Sc6Zr2Ag (P-62m)

The starting structure is a calculated one from the Alexandria database (agm005815422).

The geometry is from r2SCAN (our DFT code, 500 eV cutoff) under symmetry constraints. Single-point runs followed with the hybrid HSE06 (our DFT code). Values from PBEsol (our DFT code) and the machine-learned potential PET-OMat-S follow a separate relaxation.

Computing times, on virtual CPUs of a shared AMD EPYC server
Method | k-points | One run
r2SCAN (our DFT code) | 5×5×10 | 1.7 min on 1 CPU
r2SCAN (VASP) | 5×5×10 | not given
PBEsol (our DFT code) | 5×5×10 | 68 s on 1 CPU
r2SCAN (our DFT code, second run) | 5×5×10 | 96 s on 1 CPU
HSE06 (our DFT code) | 5×5×10 | 2.9 min on 8 CPUs
PET-OMat-S | n/a | under 1 s on 1 CPU
One run is the wall time to compute the 9-atom cell from scratch, at fixed geometry with those k-points, plus any analysis of its bands, orbitals and charges, which differs between methods.

HSE06 tends to make a metal's bands too wide and its moments too large, so a GGA is often nearer to measurement. The density of states is a broadened average over interpolated bands, and can be 20% or more from the value at the Fermi level itself.

{"space_group": "P-62m (No. 189)", "abc_angstrom": [8.515, 8.515, 3.326], "angles": [90, 90, 120], "sites": [["Sc", "3f", 0, 0.2759, 0], ["Sc", "3g", 0, 0.617, 0.5], ["Zr", "2c", 0.3333, 0.6667, 0], ["Ag", "1b", 0, 0, 0.5]]}

Formation energy (eV/atom): r2SCAN gives −0.069, PBEsol gives −0.074, PET-OMat-S gives −0.062
Volume per atom (Å³): r2SCAN gives 23.20, PBEsol gives 22.22, PET-OMat-S gives 23.28
Bulk modulus (GPa): PBEsol gives 72, PET-OMat-S gives 64
Density of states at E_F (states/eV per atom): r2SCAN gives 1.15, HSE06 gives 0.94, PBEsol gives 1.17
Shear modulus (GPa): PBEsol gives 34, PET-OMat-S gives 27
Debye temperature from elasticity (K): PBEsol gives 320, PET-OMat-S gives 286
Highest phonon at Γ (cm⁻¹): PBEsol gives 216, PET-OMat-S gives 206

It has no band gap in r2SCAN, and the states at the Fermi level are mainly Sc d and Zr d. It has none in HSE06 either.

At 0 K, PBEsol finds no imaginary vibration at the zone centre.